Hexagonal ScTiRh from first principles

ScTiRh was derived from ScTiIr (P-62m) by replacing Ir by Rh.

Our DFT code relaxed the cell in r2SCAN, with our DFT code's soft PAW datasets, plane waves to 500 eV, Gaussian smearing of 0.1 eV. A copy was also relaxed with the hybrid HSE06 (our DFT code), PBEsol (our DFT code) and the machine-learned potential PET-OMAD-S.

Computing times, on virtual CPUs of a shared AMD EPYC server
Method | k-points | One run
r2SCAN (our DFT code) | 6×6×8 | 54 s on 1 CPU
PBEsol (our DFT code) | 6×6×8 | 31 s on 1 CPU
r2SCAN+SOC (our DFT code) | 6×6×8 | 83 s on 4 CPUs
OFR2 (VASP) | 6×6×8 | not given
HSE03 (our DFT code) | 6×6×8 | 58 s on 8 CPUs
HSE06 (our DFT code) | 6×6×8 | 59 s on 8 CPUs
PET-OMAD-S | n/a | under 1 s on 1 CPU
One run is the wall time to compute the 9-atom cell from scratch, at fixed geometry with those k-points, plus any analysis of its bands, orbitals and charges, which differs between methods.

HSE06 tends to make a metal's bands too wide and its moments too large, so a GGA is often nearer to measurement. The density of states is a broadened average over interpolated bands, and can be 20% or more from the value at the Fermi level itself.

The crystal is hexagonal (P-62m). Its primitive cell in fractional coordinates:
a, b, c = 6.494, 6.494, 4.442 Å; α, β, γ = 90°, 90°, 120°
Sc 0 0.5798 0
Sc 0.5798 0 0
Sc 0.4202 0.4202 0
Ti 0 0.2539 0.5
Ti 0.2539 0 0.5
Ti 0.7461 0.7461 0.5
Rh 0 0 0
Rh 0.6667 0.3333 0.5
Rh 0.3333 0.6667 0.5

Formation energy (eV/atom): r2SCAN gives −0.658, HSE06 gives −0.747, PBEsol gives −0.592, PET-OMAD-S gives −0.614
Volume per atom (Å³): r2SCAN gives 18.02, HSE06 gives 17.97, PBEsol gives 17.53, PET-OMAD-S gives 17.49
Bulk modulus (GPa): HSE06 gives 129, PBEsol gives 128, PET-OMAD-S gives 119
Density of states at E_F (states/eV per atom): r2SCAN gives 1.15, HSE06 gives 0.85, PBEsol gives 1.24
Shear modulus (GPa): PBEsol gives 30, PET-OMAD-S gives 30
Debye temperature from elasticity (K): PBEsol gives 286, PET-OMAD-S gives 283
Highest phonon at Γ (cm⁻¹): HSE06 gives 312, PBEsol gives 294, PET-OMAD-S gives 286

It has no band gap in r2SCAN, and the states at the Fermi level are mainly Ti d and Sc d. It has none in HSE03 or HSE06 either.

At 0 K, r2SCAN finds no imaginary vibration in a supercell of 108 atoms.